Relaxed structures: PtBi2

Films of PtBi2 with (10-10) faces were cut to different thicknesses. Each has the bulk's composition, and bare surfaces. The in-plane lattice was held at the bulk's, and all atoms relaxed.

The (10-10) surface of PtBi2 (P31m), 5.8 Å film, relaxed in PBE:
9
Lattice="6.3261 0 0 0 6.6749 0 0 0 17.5343" pbc="T T F"
Bi 5.466 0.002 6.528
Bi 1.488 4.486 6.491
Pt 6.2 2.457 7.348
Bi 1.578 0.771 8.767
Bi 4.016 3.609 8.767
Pt 6.317 5.094 8.767
Pt 6.2 2.457 10.186
Bi 5.466 0.002 11.006
Bi 1.488 4.486 11.044

The (10-10) surface of PtBi2 (P31m), 11.6 Å film, relaxed in PBE:
18
Lattice="6.3261 0 0 0 6.6749 0 0 0 23.3124" pbc="T T F"
Bi 1.206 4.681 6.228
Bi 5.358 0.215 6.78
Pt 0.45 2.452 7.622
Bi 1.992 0.249 8.254
Bi 4.22 3.246 8.383
Pt 6.194 5.088 8.831
Pt 6.08 2.615 10.376
Bi 4.869 0.116 10.58
Bi 1.525 4.701 11.066
Bi 1.525 1.364 12.247
Bi 4.869 3.453 12.733
Pt 6.08 5.952 12.936
Pt 6.194 1.75 14.482
Bi 4.22 6.583 14.929
Bi 1.992 3.586 15.058
Pt 0.45 5.789 15.69
Bi 5.358 3.552 16.532
Bi 1.206 1.343 17.084

The (10-10) surface of PtBi2 (P31m), 17.3 Å film, relaxed in PBE:
27
Lattice="6.3261 0 0 0 6.6749 0 0 0 29.0906" pbc="T T F"
Bi 1.526 4.462 6.471
Bi 5.484 6.641 6.568
Pt 0.009 2.394 7.403
Bi 4.125 3.461 8.604
Bi 1.719 0.688 8.73
Pt 0.027 5.074 8.788
Pt 6.31 2.491 10.29
Bi 4.974 0.033 10.635
Bi 1.696 4.661 11.05
Bi 1.635 1.327 12.301
Bi 4.941 3.368 12.588
Pt 6.247 5.834 13.017
Bi 4.105 0.025 14.545
Pt 6.243 1.786 14.545
Bi 1.623 4.098 14.545
Pt 6.247 5.834 16.073
Bi 4.941 3.368 16.502
Bi 1.635 1.327 16.789
Bi 1.696 4.661 18.041
Bi 4.974 0.033 18.455
Pt 6.31 2.491 18.8
Pt 0.027 5.074 20.303
Bi 1.719 0.688 20.361
Bi 4.125 3.461 20.486
Pt 0.009 2.394 21.687
Bi 5.484 6.641 22.523
Bi 1.526 4.462 22.62
